LaYV2O6 (R32)

This crystal was modelled from LaVO3 (R-3c) by replacing 50% of the La by Y in an ordered pattern.

We optimised the atoms and lattice with plane-wave r2SCAN, keeping the symmetry. For comparison we relaxed it with PBEsol and the machine-learned potential MACE-MPA-0.

Computing times, on virtual CPUs of a shared Intel Xeon server
Method | k-points | One run
r2SCAN | 7×7×7 | 3.5 min on 1 CPU
PBEsol | 7×7×7 | 1.9 min on 1 CPU
r2SCAN (second run) | 7×7×7 | 4.6 min on 4 CPUs
HSE12s | 7×7×7 | 4.2 min on 8 CPUs
HSE06 | 7×7×7 | 2.7 min on 8 CPUs
MACE-MPA-0 | n/a | under 1 s on 1 CPU
PBEsol+DMFT (w2dynamics) | 8×8×8 | not given
One run is the wall time to compute the 10-atom cell from scratch, at fixed geometry with those k-points, plus any analysis of its bands, orbitals and charges, which differs between methods. DMFT's k-points and times are for primitive cells, which can have fewer atoms, and one run covers its bands and all the iterations of its loop.

A machine-learned potential finds that this structure, once disturbed, distorts and gains at least 14 meV per atom. r2SCAN often misses the gap of magnetic compounds like this one. The density of states is a broadened average over interpolated bands, and can be 20% or more from the value at the Fermi level itself. Bulk LaYV2O6 was computed with parallel spins. At its relaxed geometry under PBEsol, the lower of two antiparallel starts ends about 20 meV per magnetic atom lower, so the moment, gap and stability given are not the ground state's.

The crystal is trigonal (R32). Its primitive cell in extended XYZ format, in Å:
10
Lattice="2.7616 1.5944 4.3865 -2.7616 1.5944 4.3865 0 -3.1889 4.3865" pbc="T T T"
O -0.524 1.594 7.676
O 0.387 -1.594 5.483
O -1.119 -1.251 7.676
O 1.187 1.132 5.483
O 1.643 -0.343 7.676
O -1.574 0.462 5.483
V 0 0 0.007
V 0 0 6.573
Y 0 0 3.29
La 0 0 9.87

Method | Formation energy (eV/atom) | Spin moment per atom (μB) | Volume per atom (Å³) | Density of states within 0.4 eV of E_F (states/eV per atom)
r2SCAN | −3.240 | 0.40 | 11.59 | 0.46
PBEsol | −2.964 | 0.40 | 11.32 | 0.47
MACE-MPA-0 | n/a | n/a | 12.14 | n/a

It has no band gap in r2SCAN, and the states at the Fermi level are mainly V d. Dynamical mean-field theory (PBEsol+DMFT in w2dynamics; U = 5.8 eV and J = 0.64 eV on V d; a static U of 8 eV on O p; no 4f states) describes the paramagnet at 600 K. Such results depend on U and J, and a gap is typically 0.6 eV off. The paramagnet is an insulator, whose states are 85% V d just below the gap and 87% just above. It has a gap of about 0.7 eV and unscreened d moments of up to 1.9 μB.

At 0 K, r2SCAN finds it unstable in this magnetic order.